Computed properties of Si2CO6 (C2)

The starting structure is that of SiO2 (P3_221), with 1/3 of the Si replaced by C in one ordered arrangement.

Method
The geometry is from LDA (VASP, 520 eV cutoff) under symmetry constraints. Values from the machine-learned potential MACE-MPA-0 follow a separate relaxation.

The formation energy's elemental references include diamond-cubic C.

Properties
Property | Method and value
Formation energy (eV/atom) | LDA gives −2.507, MACE-MPA-0 gives −2.273
Mean static permittivity | LDA gives 5.6
Bulk modulus (GPa) | LDA gives 84, MACE-MPA-0 gives 90
Mean electronic permittivity | LDA gives 2.81
Shear modulus (GPa) | LDA gives 61, MACE-MPA-0 gives 68

Stability
At 0 K, LDA finds no imaginary vibration at the zone centre.

Structure
The crystal is monoclinic (C2). Its primitive cell in fractional coordinates:
a, b, c = 4.441, 4.441, 5.044 Å; α, β, γ = 91.05°, 91.05°, 65.45°
C 0.4764 0.5236 0.5
O 0.6067 0.3225 0.7166
O 0.2313 0.1377 0.0224
O 0.1639 0.5445 0.4428
O 0.8623 0.7687 0.9776
O 0.6775 0.3933 0.2834
O 0.4555 0.8361 0.5572
Si 0.9897 0.4633 0.1796
Si 0.5367 0.0103 0.8204

Si has 4 O at 1.60 to 1.64 Å; C has 4 O at 1.38 Å.

Computing times, on virtual CPUs of a shared server
Method | k-points | One run
LDA (VASP) | 6×6×5 | not given
r2SCAN (Quantum ESPRESSO) | 6×6×5 | 3.8 min on 6 CPUs
HSE06@PBE (GPAW) | 4×4×3 | not given
MACE-MPA-0 | n/a | under 1 s on 1 CPU
One run is the wall time to compute the 9-atom cell from scratch, at fixed geometry with those k-points, plus any analysis of its bands, orbitals and charges, which differs between methods.